Relaxed structures: Sc2AsSe

In Sc2AsSe, a fraction x of the As atoms was replaced by P. Every composition used one cell of 12 atoms with 3 of these sites, and the atoms and the lattice relaxed.

Sc2AsSe (C2/m), relaxed in r2SCAN (our DFT code):
{"group": "C2/m", "cell": {"a": 5.471, "b": 5.456, "c": 5.46, "beta": 90.07}, "sites": [["As", "2c", 0, 0, 0.5], ["Sc", "2a", 0, 0, 0], ["Sc", "2d", 0, 0.5, 0.5], ["Se", "2b", 0, 0.5, 0]]}

Sc2AsSe (C2/m), relaxed in PBEsol (our DFT code):
{"group": "C2/m", "cell": {"a": 5.408, "b": 5.393, "c": 5.396, "beta": 90.11}, "sites": [["As", "2c", 0, 0, 0.5], ["Sc", "2a", 0, 0, 0], ["Sc", "2d", 0, 0.5, 0.5], ["Se", "2b", 0, 0.5, 0]]}

Sc2AsSe (C2/m), relaxed in LDA (VASP):
{"group": "C2/m", "cell": {"a": 5.362, "b": 5.347, "c": 5.351, "beta": 90.16}, "sites": [["As", "2c", 0, 0, 0.5], ["Sc", "2a", 0, 0, 0], ["Sc", "2d", 0, 0.5, 0.5], ["Se", "2b", 0, 0.5, 0]]}

Sc2AsSe (C2/m), relaxed in SG4 (VASP):
{"group": "C2/m", "cell": {"a": 5.408, "b": 5.392, "c": 5.396, "beta": 90.12}, "sites": [["As", "2c", 0, 0, 0.5], ["Sc", "2a", 0, 0, 0], ["Sc", "2d", 0, 0.5, 0.5], ["Se", "2b", 0, 0.5, 0]]}

Sc2AsSe (C2/m), relaxed in HSE06 (our DFT code):
{"group": "C2/m", "cell": {"a": 5.457, "b": 5.437, "c": 5.445, "beta": 90.06}, "sites": [["As", "2c", 0, 0, 0.5], ["Sc", "2a", 0, 0, 0], ["Sc", "2d", 0, 0.5, 0.5], ["Se", "2b", 0, 0.5, 0]]}

Sc6As2PSe3 (C2/m), relaxed in PBEsol (our DFT code):
{"group": "C2/m", "cell": {"a": 12.015, "b": 5.366, "c": 7.593, "beta": 108.28}, "sites": [["As", "4i", 0.1685, 0, 0.3339], ["P", "2b", 0, 0.5, 0], ["Sc", "2a", 0, 0, 0], ["Sc", "2c", 0, 0, 0.5], ["Sc", "4i", 0.1623, 0.5, 0.8372], ["Sc", "4i", 0.1629, 0.5, 0.3261], ["Se", "2d", 0, 0.5, 0.5], ["Se", "4i", 0.1666, 0, 0.8334]]}

Sc6As2PSe3 (C2/m), relaxed in LDA (VASP):
{"group": "C2/m", "cell": {"a": 11.919, "b": 5.321, "c": 7.527, "beta": 108.27}, "sites": [["As", "4i", 0.1684, 0, 0.3339], ["P", "2b", 0, 0.5, 0], ["Sc", "2a", 0, 0, 0], ["Sc", "2c", 0, 0, 0.5], ["Sc", "4i", 0.1625, 0.5, 0.8371], ["Sc", "4i", 0.163, 0.5, 0.3264], ["Se", "2d", 0, 0.5, 0.5], ["Se", "4i", 0.1666, 0, 0.8334]]}

Sc6As2PSe3 (C2/m), relaxed in SG4 (VASP):
{"group": "C2/m", "cell": {"a": 12.013, "b": 5.365, "c": 7.591, "beta": 108.29}, "sites": [["As", "4i", 0.1687, 0, 0.334], ["P", "2b", 0, 0.5, 0], ["Sc", "2a", 0, 0, 0], ["Sc", "2c", 0, 0, 0.5], ["Sc", "4i", 0.1623, 0.5, 0.8373], ["Sc", "4i", 0.1628, 0.5, 0.3259], ["Se", "2d", 0, 0.5, 0.5], ["Se", "4i", 0.1666, 0, 0.8333]]}

Sc6As2PSe3 (C2/m), relaxed in HSE06 (our DFT code):
{"group": "C2/m", "cell": {"a": 12.119, "b": 5.409, "c": 7.663, "beta": 108.3}, "sites": [["As", "4i", 0.1684, 0, 0.3337], ["P", "2b", 0, 0.5, 0], ["Sc", "2a", 0, 0, 0], ["Sc", "2c", 0, 0, 0.5], ["Sc", "4i", 0.162, 0.5, 0.837], ["Sc", "4i", 0.1628, 0.5, 0.326], ["Se", "2d", 0, 0.5, 0.5], ["Se", "4i", 0.1666, 0, 0.8335]]}

Sc6AsP2Se3 (C2/m), relaxed in PBEsol (our DFT code):
{"group": "C2/m", "cell": {"a": 11.952, "b": 5.339, "c": 7.553, "beta": 108.28}, "sites": [["As", "2d", 0, 0.5, 0.5], ["P", "4i", 0.1651, 0, 0.8331], ["Sc", "2a", 0, 0, 0], ["Sc", "2c", 0, 0, 0.5], ["Sc", "4i", 0.1701, 0.5, 0.8399], ["Sc", "4i", 0.1709, 0.5, 0.3294], ["Se", "2b", 0, 0.5, 0], ["Se", "4i", 0.1668, 0, 0.3333]]}

Sc6AsP2Se3 (C2/m), relaxed in LDA (CP2K):
{"group": "C2/m", "cell": {"a": 11.84, "b": 5.29, "c": 7.484, "beta": 108.3}, "sites": [["As", "2d", 0, 0.5, 0.5], ["P", "4i", 0.1652, 0, 0.8332], ["Sc", "2a", 0, 0, 0], ["Sc", "2c", 0, 0, 0.5], ["Sc", "4i", 0.1698, 0.5, 0.8394], ["Sc", "4i", 0.1705, 0.5, 0.3297], ["Se", "2b", 0, 0.5, 0], ["Se", "4i", 0.1668, 0, 0.3333]]}

Sc2PSe (C2/m), relaxed in r2SCAN (our DFT code):
{"group": "C2/m", "cell": {"a": 5.39, "b": 5.374, "c": 5.375, "beta": 90.08}, "sites": [["P", "2c", 0, 0, 0.5], ["Sc", "2a", 0, 0, 0], ["Sc", "2d", 0, 0.5, 0.5], ["Se", "2b", 0, 0.5, 0]]}

Sc2PSe (C2/m), relaxed in PBEsol (our DFT code):
{"group": "C2/m", "cell": {"a": 5.325, "b": 5.311, "c": 5.311, "beta": 90.12}, "sites": [["P", "2c", 0, 0, 0.5], ["Sc", "2a", 0, 0, 0], ["Sc", "2d", 0, 0.5, 0.5], ["Se", "2b", 0, 0.5, 0]]}

Sc2PSe (C2/m), relaxed in SG4 (VASP):
{"group": "C2/m", "cell": {"a": 5.322, "b": 5.307, "c": 5.308, "beta": 90.12}, "sites": [["P", "2c", 0, 0, 0.5], ["Sc", "2a", 0, 0, 0], ["Sc", "2d", 0, 0.5, 0.5], ["Se", "2b", 0, 0.5, 0]]}

Sc2PSe (C2/m), relaxed in HSE06 (our DFT code):
{"group": "C2/m", "cell": {"a": 5.372, "b": 5.352, "c": 5.357, "beta": 90.07}, "sites": [["P", "2c", 0, 0, 0.5], ["Sc", "2a", 0, 0, 0], ["Sc", "2d", 0, 0.5, 0.5], ["Se", "2b", 0, 0.5, 0]]}

Sc2PSe (C2/m), relaxed in LDA (CP2K):
{"group": "C2/m", "cell": {"a": 5.276, "b": 5.263, "c": 5.264, "beta": 90.09}, "sites": [["P", "2c", 0, 0, 0.5], ["Sc", "2a", 0, 0, 0], ["Sc", "2d", 0, 0.5, 0.5], ["Se", "2b", 0, 0.5, 0]]}
